Relaxed structures: MgSe

Hydrostatic pressure was applied to MgSe. The atoms and the lattice relaxed at each pressure.

MgSe (Fm-3m), relaxed in r2SCAN (VASP):
{"group": "Fm-3m", "cell": {"a": 5.464}, "sites": [["Mg", "4a", 0, 0, 0], ["Se", "4b", 0, 0, 0.5]]}

MgSe (Fm-3m), at 1.5 GPa, relaxed in r2SCAN (VASP):
{"group": "Fm-3m", "cell": {"a": 5.425}, "sites": [["Mg", "4a", 0, 0, 0], ["Se", "4b", 0, 0, 0.5]]}

MgSe (Fm-3m), at 1.5 GPa, relaxed in WC (GPAW):
{"group": "Fm-3m", "cell": {"a": 5.417}, "sites": [["Mg", "4a", 0, 0, 0], ["Se", "4b", 0, 0, 0.5]]}

MgSe (Fm-3m), at 3 GPa, relaxed in r2SCAN (VASP):
{"group": "Fm-3m", "cell": {"a": 5.389}, "sites": [["Mg", "4a", 0, 0, 0], ["Se", "4b", 0, 0, 0.5]]}

MgSe (Fm-3m), at 3 GPa, relaxed in WC (GPAW):
{"group": "Fm-3m", "cell": {"a": 5.381}, "sites": [["Mg", "4a", 0, 0, 0], ["Se", "4b", 0, 0, 0.5]]}

MgSe (Fm-3m), at 4.5 GPa, relaxed in r2SCAN (VASP):
{"group": "Fm-3m", "cell": {"a": 5.357}, "sites": [["Mg", "4a", 0, 0, 0], ["Se", "4b", 0, 0, 0.5]]}

MgSe (Fm-3m), at 4.5 GPa, relaxed in WC (GPAW):
{"group": "Fm-3m", "cell": {"a": 5.347}, "sites": [["Mg", "4a", 0, 0, 0], ["Se", "4b", 0, 0, 0.5]]}

MgSe (Fm-3m), at 6 GPa, relaxed in r2SCAN (VASP):
{"group": "Fm-3m", "cell": {"a": 5.326}, "sites": [["Mg", "4a", 0, 0, 0], ["Se", "4b", 0, 0, 0.5]]}

MgSe (Fm-3m), at 6 GPa, relaxed in WC (GPAW):
{"group": "Fm-3m", "cell": {"a": 5.316}, "sites": [["Mg", "4a", 0, 0, 0], ["Se", "4b", 0, 0, 0.5]]}
